Relaxed structures: TlCrVI6

Films of TlCrVI6 with (11-20) faces were cut to different thicknesses. Each has the bulk's composition, and bare surfaces. The in-plane lattice was held at the bulk's, and all atoms relaxed.

The (11-20) surface of TlCrVI6 (P312), 7.1 Å film, spin-polarized, relaxed in PBEsol:
18
Lattice="7.4737 0 0 0 12.2941 0 0 0 19.1835" pbc="T T F"
I 5.822 8.677 6.589
I 5.745 3.727 6.73
I 6.142 0.038 7.606
V 4.437 10.269 8.146
Cr 4.375 1.991 8.159
I 2.612 12.237 8.21
Tl 7.034 6.197 8.373
I 2.402 8.455 8.41
I 2.318 3.734 8.543
I 5.156 9.881 10.64
Tl 0.44 0.05 10.81
I 5.072 2.307 10.773
V 3.037 4.122 11.038
I 4.862 6.09 10.973
Cr 3.099 8.138 11.024
I 1.331 6.185 11.577
I 1.729 9.874 12.454
I 1.652 2.53 12.594

The (11-20) surface of TlCrVI6 (P312), 10.6 Å film, spin-polarized, relaxed in PBEsol:
27
Lattice="7.4737 0 0 0 12.2941 0 0 0 22.7324" pbc="T T F"
I 4.748 3.716 6.142
I 4.891 8.564 6.27
I 5.3 0.039 6.896
Tl 6.598 6.006 7.396
Cr 3.822 2.027 7.953
V 3.906 10.3 8.006
I 2.171 12.286 8.67
I 2.207 3.914 9.044
I 2.246 8.382 9.105
I 5.418 2.336 10.127
I 5.362 10.002 10.182
I 5.325 6.16 10.454
Tl 0 0.095 11.366
V 3.737 4.085 11.366
Cr 3.737 8.177 11.366
I 2.149 6.16 12.278
I 2.056 2.336 12.605
I 2.112 10.002 12.55
I 5.228 8.382 13.627
I 5.267 3.914 13.688
I 5.303 12.286 14.062
V 3.568 10.3 14.727
Cr 3.652 2.027 14.779
Tl 0.876 6.006 15.337
I 2.174 0.039 15.836
I 2.583 8.564 16.463
I 2.726 3.716 16.59

The (11-20) surface of TlCrVI6 (P312), 14.2 Å film, spin-polarized, relaxed in PBEsol:
36
Lattice="7.4737 0 0 0 12.2941 0 0 0 26.2813" pbc="T T F"
I 3.267 3.675 6.127
I 3.675 8.66 6.14
I 4.637 0.077 6.796
Tl 5.326 5.932 6.883
I 1.143 12.2 7.814
V 3.164 10.442 7.982
Cr 3.064 1.845 8.068
I 1.549 8.685 9.385
I 1.442 3.425 9.558
I 4.872 2.181 10.049
I 4.878 10.098 9.957
I 4.636 6.136 10.083
Tl 0.134 0.29 11.056
Cr 3.368 8.249 11.325
V 3.383 4.053 11.451
I 1.924 6.201 12.458
I 2.174 10.18 12.848
I 2.162 2.171 13.062
I 5.311 8.318 13.219
I 5.299 4.033 13.434
I 5.55 0.054 13.823
V 4.091 10.2 14.831
Cr 4.105 2.102 14.956
Tl 7.34 6.437 15.226
I 2.602 8.328 16.232
I 2.837 12.283 16.198
I 2.595 3.95 16.325
I 6.032 9.572 16.724
I 5.925 2.538 16.897
Cr 4.409 7.992 18.214
V 4.31 4.294 18.299
I 6.331 6.053 18.467
Tl 2.147 12.079 19.398
I 2.837 6.224 19.485
I 3.798 2.513 20.142
I 4.207 9.822 20.154
